Crystal record: Ti4Rh4Bi3As (P-43m)

Ti4Rh4Bi3As was built from TiRhAs (F-43m) by replacing 75% of the As by P in an ordered pattern, then replacing P by Bi.

How was it computed?
The geometry is from HSE06 (VASP, 450 eV cutoff) under symmetry constraints. Values from r2SCAN (VASP), the machine-learned potential PET-OMAD-S and revTPSS (VASP) follow a separate relaxation.

Computing times, on virtual CPUs of a shared AMD EPYC server
Method | k-points | One run
HSE06 (VASP) | 2×2×2 | 6.4 min on 16 CPUs
r2SCAN (VASP) | 4×4×4 | 3.9 min on 2 CPUs
revTPSS (VASP) | 4×4×4 | 3.2 min on 2 CPUs
DD-PBE0 (VASP) | 2×2×2 | 2.7 min on 8 CPUs
PET-OMAD-S | n/a | under 1 s on 1 CPU
One run is the wall time to compute the 12-atom cell from scratch, at fixed geometry with those k-points, plus any analysis of its bands, orbitals and charges, which differs between methods. One run of DD-PBE0 (VASP) leaves out the run for its permittivity. Semilocal runs correct the energies, forces and stresses of HSE06 (VASP) for a coarse k-mesh, and a single run's time leaves them out.

Spin-orbit coupling is left out of the properties listed below, though the crystal holds Bi. Optical values are for the mean permittivity over polarisations, from direct transitions, broadened by 0.1 eV or more, and lack excitons, local fields and phonons. They have a k-mesh of their own (10×10×10), which can leave them a few per cent off. For HSE06 they come from its own bands, often on a coarser mesh. The onset of absorption is not the band gap. In tests on known crystals, it was typically 23% too low in PBEsol and 8% too low in r2SCAN, but 9% too high with the hybrid HSE06. In tests on transparent crystals, the index at 589 nm was typically 11% too high in PBEsol and 6% too high in r2SCAN, and 3 or 4% off with the hybrid HSE06. In tests on known crystals, the index and extinction at 193 nm were typically 0.1 off, and at times 0.6. A method whose gap is too narrow can find absorption in a crystal that is really transparent at that wavelength. The HSE06 k-mesh is coarse, which can put its gap about 0.1 eV off.

Where are the atoms?
Cubic, P-43m (No. 215), with a = 6.104 Å
Ti 3d (0, 0, 1/2), 1b (1/2, 1/2, 1/2)
Bi 3c (0, 1/2, 1/2)
As 1a (0, 0, 0)
Rh 4e (0.240, 0.240, 0.760)

What does the calculation predict?
Property | HSE06 | r2SCAN | PET-OMAD-S | revTPSS
Band gap (eV) | 1.35 | 0.91 | n/a | 0.82
Formation energy (eV/atom) | −0.819 | −0.679 | −0.597 | −0.541
Volume per atom (Å³) | 18.95 | 19.34 | 18.92 | 19.02
Onset of strong absorption (10 per μm), in eV | 2.18 | 1.68 | n/a | 1.56
Reflectance at 589 nm (%) | 46.9 | 60.1 | n/a | 63.7
Refractive index at 589 nm | 5.32 | 6.16 | n/a | 5.41
Extinction coefficient at 193 nm | 2.36 | 2.20 | n/a | 1.75
Bulk modulus (GPa) | n/a | n/a | 136 | n/a
Harmonic-mean electron mass (m_e) | n/a | 0.838 | n/a | 0.776
Harmonic-mean hole mass (m_e) | n/a | 0.56 | n/a | 0.62
Highest TO phonon at Γ (cm⁻¹) | n/a | n/a | 255 | n/a

In HSE06 the gap is direct; the valence edge is mainly Ti d.

What is known of its stability?
At 0 K, SOGGA in the program VASP finds no imaginary vibration at the zone centre.